Relaxed structures: Ag2Sn3Se8

One point defect at a time was put into Ag2Sn3Se8: Ag vacancy; Ag-on-Sn antisite (site 1 of 2). The perfect cell has 26 atoms. Its lattice was held, and the atoms relaxed.

Ag2Sn3Se8 (C2/m), relaxed in PBEsol:
{"group": "C2/m", "cell": {"a": 12.666, "b": 7.565, "c": 6.93, "beta": 98.89}, "sites": [["Ag", "4i", 0.2125, 0.5, 0.0651], ["Se", "4i", 0.123, 0, 0.3556], ["Se", "4i", 0.1249, 0.5, 0.3887], ["Se", "8j", 0.1319, 0.2343, 0.8546], ["Sn", "2a", 0, 0, 0], ["Sn", "4h", 0, 0.2517, 0.5]]}

A neutral Ag vacancy in Ag2Sn3Se8 (C2/m), 26-atom cell, relaxed in PBEsol:
25
Lattice="0 -7.5651 0 5.2349 3.7826 6.8678 -7.4312 -3.7826 6.8166" pbc="T T T"
Sn -0.047 -7.565 0.101
Se 0.474 -3.783 2.005
Se 1.016 0 2.559
Sn -0.815 -5.678 3.391
Sn -0.815 -1.887 3.391
Se -2.574 -3.783 4.131
Se -2.416 -7.565 4.554
Se 0.775 -5.748 5.596
Se 0.775 -1.817 5.596
Se -5.538 -9.586 6.002
Se -5.538 -5.544 6.002
Ag -3.743 -3.783 6.615
Sn -0.852 0 6.78
Ag 1.566 -3.783 7.033
Ag -4.604 -7.565 7.458
Se 3.302 -2.007 7.739
Se 3.302 2.007 7.739
Se -2.734 -5.765 7.896
Se -2.734 -1.8 7.896
Se 0.222 0 9.287
Se 0.187 -3.783 9.447
Sn -1.518 -5.606 10.367
Sn -1.518 -1.959 10.367
Se -3.204 -7.565 11.232
Se -3.043 -3.783 11.464

A neutral Ag-on-Sn antisite (site 1 of 2) in Ag2Sn3Se8 (C2/m), 26-atom cell, relaxed in PBEsol:
{"group": "C2/m", "cell": {"a": 17.271, "b": 7.565, "c": 12.666, "beta": 127.55}, "sites": [["Ag", "2a", 0, 0, 0], ["Ag", "4i", 0.0099, 0.5, 0.8134], ["Ag", "4i", 0.0724, 0, 0.3317], ["Se", "4i", 0.1817, 0.5, 0.5779], ["Se", "4i", 0.193, 0, 0.0258], ["Se", "4i", 0.1996, 0.5, 0.0344], ["Se", "4i", 0.2069, 0, 0.5971], ["Se", "8j", 0.0473, 0.2579, 0.6934], ["Se", "8j", 0.088, 0.2325, 0.1818], ["Sn", "2d", 0, 0.5, 0.5], ["Sn", "8j", 0.229, 0.2499, 0.7602]]}
